Trigonal MgZr2C from first principles

This crystal was modelled from MgTi2C (R3m) by replacing Ti by Zr.

The geometry is from r2SCAN (our DFT code, 500 eV cutoff) under symmetry constraints. Values from PBEsol (our DFT code) follow a separate relaxation.

Computing times, on virtual CPUs of a shared Intel Xeon server
Method | k-points | One run
r2SCAN (our DFT code) | 14×14×14 | 3.5 min on 1 CPU
PBEsol (our DFT code) | 14×14×14 | 84 s on 1 CPU
rSCAN (VASP) | 14×14×14 | not given
r2SCAN-L (VASP) | 14×14×14 | not given
HSE06 (our DFT code) | 11×11×11 | 69 s on 8 CPUs
HSEsol (our DFT code) | 11×11×11 | 45 s on 8 CPUs
One run is the wall time to compute the 4-atom cell from scratch, at fixed geometry with those k-points, plus any analysis of its bands, orbitals and charges, which differs between methods.

The formation energy's elemental references include diamond-cubic C. The plasma energy is the unscreened one, from the bands' slopes on the Fermi surface, which was sampled on a fine grid of its own, and not on the k-mesh. It is not the plasmon's energy, which is shifted by transitions between bands. Among metals that have been measured, Drude fits to optical data mostly come within 10% of such values for simple and noble metals. They are up to about 40% lower for transition metals and their compounds, and lower still for strongly correlated ones. The mean over directions is a root mean square, and can be far from the value in any one direction: here the values in the basal plane and along c differ by a factor of up to 1.6. The product ρλ of resistivity and mean free path follows from the Fermi surface alone, which was sampled on a fine grid of its own, and not on the k-mesh. It assumes one mean free path λ for all electrons, and gives neither ρ nor λ by itself. The smaller it is, the less resistivity a thin film's or wire's surfaces add. As a guide to real films it is rough: among metals that have been measured, fits to resistivity against thickness match it for some, and are larger for most, at times tenfold. The mean over directions is a harmonic one, and can be far from the value in any one direction: here the values in the basal plane and along c differ by a factor of up to 1.8.

Formation energy (eV/atom): r2SCAN gives −0.561, PBEsol gives −0.508
Volume per atom (Å³): r2SCAN gives 19.12, PBEsol gives 18.59
Drude plasma energy (mean over directions), in eV: r2SCAN gives 3.43, PBEsol gives 3.26
Resistivity times mean free path, ρλ (mean over directions), in 10⁻¹⁶ Ω m²: r2SCAN gives 17.0, PBEsol gives 17.6

It has no band gap in r2SCAN, and the states at the Fermi level are mainly Zr d. It has none in HSE06 or HSEsol either.

At 0 K, the machine-learned potential MACE-MPA-0 finds no imaginary vibration in a supercell of 64 atoms.

The crystal is trigonal (R3m). Its primitive cell in JSON:
{"lattice_angstrom": [[-3.3302, 0.0, 0.0], [1.6651, -2.884, 0.0], [1.6651, 0.9613, 7.9649]], "species": ["C", "Mg", "Zr", "Zr"], "fractional": [[0.3338, 0.1669, 0.5008], [0.9997, 0.9998, 0.9995], [0.5623, 0.7812, 0.3435], [0.1036, 0.5518, 0.6553]]}